Crystal record: Hg4Sn2S5Te (P3m1)

Hg4Sn2S5Te was built from Cd4Sn2S5Te (P3m1; itself made from CdS by substitution) by replacing Cd by Hg.

Structure relaxed by PBE in the program VASP. Relaxed separately: r2SCAN+SOC (VASP) and the machine-learned potential PET-MAD-S 1.6.

Computing times, on virtual CPUs of a shared server
Method | k-points | One run
PBE (VASP) | 9×9×2 | 3.7 min on 2 CPUs
r2SCAN+SOC (VASP) | 9×9×2 | 43 min on 16 CPUs
HSE06 (VASP) | 5×5×1 | 6.2 min on 8 CPUs
PET-MAD-S 1.6 | n/a | under 1 s on 1 CPU
One run is the wall time to compute the 12-atom cell from scratch, at fixed geometry with those k-points, plus any analysis of its bands, orbitals and charges, which differs between methods.

A machine-learned potential finds that this structure, once disturbed, distorts and gains at least 92 meV per atom. The density of states is a broadened average over interpolated bands, and can be 20% or more from the value at the Fermi level itself. The formation energy's elemental references include the S8 molecule.

Method | Formation energy (eV/atom) | Volume per atom (Å³) | Density of states within 0.4 eV of E_F (states/eV per atom)
PBE | −0.105 | 23.69 | 0.26
r2SCAN+SOC | n/a | 22.99 | 0.24
PET-MAD-S 1.6 | −0.186 | 23.26 | n/a

It has no band gap in PBE. In GPAW, PBE gives a formation energy of −0.147 eV/atom. Local-orbital BLYP in the program SIESTA disagrees on the volume per atom, giving 25.77 Å³.

At 0 K, PET-MAD-S 1.6 finds it unstable, with imaginary vibration at the zone centre (down to 83i cm⁻¹).

The crystal is trigonal (P3m1). Its primitive cell in extended XYZ format, in Å:
12
Lattice="4.0762 0 0 -2.0381 3.5301 0 0 0 19.7557" pbc="T T T"
S 0 2.353 18.333
S 2.038 1.177 11.312
S 0 2.353 8.108
S 0 0 4.927
S 2.038 1.177 1.764
Hg 0 0 0.109
Hg 2.038 1.177 16.815
Hg 0 0 9.631
Hg 2.038 1.177 6.598
Sn 0 2.353 12.885
Sn 0 2.353 3.349
Te 0 0 14.825